Monoclinic Al2In2PAsSb2 from first principles

Al2In2PAsSb2 was derived from In4PAsSb2 (Cm; itself made from InAs by substitution) by replacing 50% of the In by Al in an ordered pattern.

Method
We optimised the atoms and lattice with plane-wave r2SCAN in our DFT code, keeping the symmetry. For comparison we relaxed it with the hybrid HSE06 (our DFT code) and PBEsol (our DFT code).

Computing times, on virtual CPUs of a shared AMD EPYC server
Method | k-points | One run
r2SCAN (our DFT code) | 8×8×5 | 2.7 min on 1 CPU
PBEsol (our DFT code) | 8×8×5 | 2.8 min on 1 CPU
TM (VASP) | 8×8×5 | not given
r2SCAN+SOC (our DFT code) | 8×8×5 | 98 s on 4 CPUs
HSE06 (our DFT code) | 8×8×5 | 81 s on 8 CPUs
One run is the wall time to compute the 8-atom cell from scratch, at fixed geometry with those k-points, plus any analysis of its bands, orbitals and charges, which differs between methods.

Spin-orbit coupling is left out of the properties listed below, though the crystal holds Sb. The formation energy's elemental references include orthorhombic P. The hardness isn't simulated, but is estimated as 0.151 times the shear modulus, by Teter's empirical rule. In tests on known covalent crystals, that was typically within 20% of the measured hardness, and at times 50% off. It leaves out the hardening of real samples by alloying, dopants and other defects.

Structure
The crystal is monoclinic (Cm). Its primitive cell in extended XYZ format, in Å:
8
Lattice="7.1455 -2.1393 0.0091 7.1455 2.1393 0.0091 -1.2898 0 7.3302" pbc="T T T"
P 0.1 0 0.129
As 6.418 0 3.531
Al 7.683 0 1.336
Al 3.982 0 3.183
In -0.121 0 5.038
In 10.588 0 6.981
Sb 10.289 0 1.917
Sb 2.669 0 5.432

Stability
At 0 K, r2SCAN finds no imaginary vibration at the zone centre. Its r2SCAN energy of mixing from In4PAsSb2 and Al4PAsSb2 in the Cm structure is +11 meV/atom.

Properties
Property | r2SCAN | HSE06 | PBEsol
Band gap (eV) | 0.16 | 0.41 | 0.00
Formation energy (eV/atom) | −0.329 | −0.318 | −0.167
Volume per atom (Å³) | 28.02 | 27.94 | 27.70
Bulk modulus (GPa) | n/a | n/a | 56
Vickers hardness estimate (GPa) | n/a | n/a | 4.2

The r2SCAN gap is so narrow that the bands may be crossed or inverted.